Relaxed structures: Np2Pt2In

In Np2Pt2In, every In atom was replaced by Sn or Tl. Each began in the structure of Np2Pt2In, and the atoms and the lattice relaxed within its symmetry.

Np2Pt2In (P4/mbm), spin-polarized, not the ground state, relaxed in LDA:
{"group": "P4/mbm", "cell": {"a": 7.542, "c": 3.638}, "sites": [["In", "2a", 0, 0, 0], ["Np", "4h", 0.1667, 0.6667, 0.5], ["Pt", "4g", 0.1353, 0.3647, 0]]}

Np2Pt2Sn (P4/mbm), spin-polarized, relaxed in LDA:
{"group": "P4/mbm", "cell": {"a": 7.538, "c": 3.645}, "sites": [["Np", "4h", 0.172, 0.672, 0.5], ["Pt", "4g", 0.131, 0.369, 0], ["Sn", "2a", 0, 0, 0]]}

Np2Pt2Tl (P4/mbm), spin-polarized, not the ground state, relaxed in LDA:
{"group": "P4/mbm", "cell": {"a": 7.681, "c": 3.554}, "sites": [["Np", "4h", 0.169, 0.669, 0.5], ["Pt", "4g", 0.1315, 0.3685, 0], ["Tl", "2a", 0, 0, 0]]}
